Crystal record: Ba4Sr3MgSi4 (Pm)

Ba4Sr3MgSi4 was derived from BaSrSi (Pnma) by replacing 25% of the Sr by Mg in an ordered pattern.

Method
Structure relaxed by r2SCAN in the program VASP. Also run on that structure: G0W0@r2SCAN (VASP). Relaxed separately: PBEsol (VASP).

Computing times, on virtual CPUs of a shared Intel Xeon server
Method | k-points | One run
r2SCAN (VASP) | 3×5×3 | not given
PBEsol (VASP) | 3×5×3 | not given
LAK (VASP) | 3×5×3 | not given
revPBE0 (VASP) | 2×3×2 | not given
HSE06 (Quantum ESPRESSO) | 2×3×2 | 8.5 min on 16 CPUs
G0W0@r2SCAN (VASP) | 2×3×2 | not given
evGW@r2SCAN (VASP) | 1×2×1 | not given
One run is the wall time to compute the 12-atom cell from scratch, at fixed geometry with those k-points, plus any analysis of its bands, orbitals and charges, which differs between methods.

The G0W0@r2SCAN gap is rough, as its basis and k-mesh aren't fully converged.

Structure
Monoclinic, Pm (No. 6), with a = 8.486 Å, b = 5.100 Å, c = 9.464 Å, β = 91.7°
Si 1b (0.768, 1/2, 0.621), 1a (0.233, 0, 0.391), 1a (0.730, 0, 0.088), 1b (0.292, 1/2, 0.897)
Mg 1b (0.630, 1/2, 0.940)
Sr 1a (0.361, 0, 0.074), 1a (0.853, 0, 0.418), 1b (0.153, 1/2, 0.580)
Ba 1b (0.513, 1/2, 0.324), 1a (0.490, 0, 0.696), 1a (0.957, 0, 0.817), 1b (0.021, 1/2, 0.154)

Stability
At 0 K, PBEsol finds no imaginary vibration at the zone centre. Its r2SCAN energy of mixing from BaSrSi and BaMgSi in the Pnma structure is +19 meV/atom.

Properties
Band gap (eV): r2SCAN gives 0.31, G0W0@r2SCAN gives 0.49, PBEsol gives 0.03
Formation energy (eV/atom): r2SCAN gives −0.442, PBEsol gives −0.376
Volume per atom (Å³): r2SCAN gives 34.12, PBEsol gives 32.57
Bulk modulus (GPa): r2SCAN gives 30, PBEsol gives 31

In r2SCAN the gap is nearly direct; the valence edge is mainly Si p. evGW@r2SCAN tends to overestimate gaps. The self-consistent evGW@r2SCAN in the program VASP gives a band gap of 0.31 eV. revPBE0 typically makes a semiconductor's gap 0.6 eV too wide. The hybrid revPBE0 in the program VASP disagrees on the band gap, giving 1.16 eV.